Relaxed structures: K4ZnP2

One point defect at a time was put into K4ZnP2: Zn-on-P antisite; Zn vacancy. The perfect cell has 28 atoms. Its lattice was held, and the atoms relaxed.

A neutral Zn-on-P antisite in K4ZnP2 (R-3m), 28-atom cell, spin-polarized, relaxed in r2SCAN (VASP):
{"group": "R3m", "cell": {"a": 11.262, "c": 26.101}, "sites": [["K", "3a", 0, 0, 0.2177], ["K", "3a", 0, 0, 0.3824], ["K", "3a", 0, 0, 0.6145], ["K", "3a", 0, 0, 0.7867], ["K", "9b", 0.003, 0.5015, 0.6129], ["K", "9b", 0.0044, 0.5022, 0.383], ["K", "9b", 0.1681, 0.3362, 0.5419], ["K", "9b", 0.1726, 0.3452, 0.1289], ["P", "3a", 0, 0, 0.9075], ["P", "9b", 0.0023, 0.5012, 0.0852], ["P", "9b", 0.1681, 0.3363, 0.2509], ["Zn", "3a", 0, 0, 0.0871], ["Zn", "3a", 0, 0, 0.992], ["Zn", "9b", 0.0006, 0.5003, 0.0013]]}

A neutral Zn-on-P antisite in K4ZnP2 (R-3m), 28-atom cell, spin-polarized, relaxed in PBEsol (VASP):
{"group": "R3m", "cell": {"a": 11.16, "c": 25.935}, "sites": [["K", "3a", 0, 0, 0.2177], ["K", "3a", 0, 0, 0.3826], ["K", "3a", 0, 0, 0.6134], ["K", "3a", 0, 0, 0.7871], ["K", "9b", 0.0031, 0.5015, 0.6127], ["K", "9b", 0.0045, 0.5023, 0.3833], ["K", "9b", 0.1683, 0.3367, 0.5419], ["K", "9b", 0.1727, 0.3454, 0.1287], ["P", "3a", 0, 0, 0.9077], ["P", "9b", 0.0021, 0.5011, 0.0856], ["P", "9b", 0.168, 0.3361, 0.2501], ["Zn", "3a", 0, 0, 0.0885], ["Zn", "3a", 0, 0, 0.993], ["Zn", "9b", 0.0001, 0.5001, 0.0011]]}

A neutral Zn vacancy in K4ZnP2 (R-3m), 28-atom cell, spin-polarized, relaxed in r2SCAN (VASP):
{"group": "R3m", "cell": {"a": 11.262, "c": 26.101}, "sites": [["K", "3a", 0, 0, 0.2303], ["K", "3a", 0, 0, 0.3889], ["K", "3a", 0, 0, 0.6153], ["K", "3a", 0, 0, 0.8014], ["K", "9b", 0.0027, 0.5013, 0.3779], ["K", "9b", 0.0219, 0.5109, 0.6278], ["K", "9b", 0.1688, 0.3377, 0.127], ["K", "9b", 0.1702, 0.3405, 0.5458], ["P", "3a", 0, 0, 0.0192], ["P", "3a", 0, 0, 0.9281], ["P", "9b", 0.0001, 0.5, 0.919], ["P", "9b", 0.0006, 0.5003, 0.0872], ["Zn", "9b", 0.0039, 0.5019, 0.003]]}

A neutral Zn vacancy in K4ZnP2 (R-3m), 28-atom cell, spin-polarized, relaxed in PBEsol (VASP):
{"group": "R3m", "cell": {"a": 11.16, "c": 25.935}, "sites": [["K", "3a", 0, 0, 0.2246], ["K", "3a", 0, 0, 0.3817], ["K", "3a", 0, 0, 0.6133], ["K", "3a", 0, 0, 0.7965], ["K", "9b", 0.0194, 0.5097, 0.6222], ["K", "9b", 0.1676, 0.3352, 0.7127], ["K", "9b", 0.1706, 0.3412, 0.544], ["K", "9b", 0.1758, 0.3516, 0.1271], ["P", "3a", 0, 0, 0.0086], ["P", "3a", 0, 0, 0.9202], ["P", "9b", 0.0007, 0.5004, 0.9165], ["P", "9b", 0.0012, 0.5006, 0.0859], ["Zn", "9b", 0.0016, 0.5008, 0.0011]]}
